Monoclinic TiNi3Si3Ge from first principles

This crystal was derived from TiPt3Si3Ge (Pm; itself made from PtSi by substitution) by replacing Pt by Ni.

Method
Structure relaxed by PBE in the program VASP.

Computing times, on virtual CPUs of a shared server
Method | k-points | One run
PBE (VASP) | 7×11×6 | 3.5 min on 2 CPUs
TPSS (VASP) | 7×11×6 | 6.7 min on 8 CPUs
One run is the wall time to compute the 8-atom cell from scratch, at fixed geometry with those k-points, plus any analysis of its bands, orbitals and charges, which differs between methods.

The cell's proportions changed by 23% as it relaxed. The density of states is a broadened average over interpolated bands, and can be 20% or more from the value at the Fermi level itself. The properties listed below are for a state with no moment on Ni.

Properties
Property | PBE
Formation energy (eV/atom) | −0.350
Volume per atom (Å³) | 13.54
Density of states at E_F (states/eV per atom) | 0.58

It has no band gap in PBE, and the states at the Fermi level are mainly Ni d and Ti d. The machine-learned potential SevenNet-0 has no result, as it relaxes the crystal to another structure.

Structure
The crystal is monoclinic, Pm (No. 6), with a = 5.728 Å, b = 3.033 Å, c = 6.240 Å, β = 92.0°. Its sites are Si 1a (0.680, 0, 0.924), 1b (0.337, 1/2, 0.037), 1b (0.801, 1/2, 0.452); Ti 1a (0.012, 0, 0.193); Ge 1a (0.181, 0, 0.581); Ni 1a (0.502, 0, 0.297), 1b (0.505, 1/2, 0.691), 1b (0.982, 1/2, 0.826).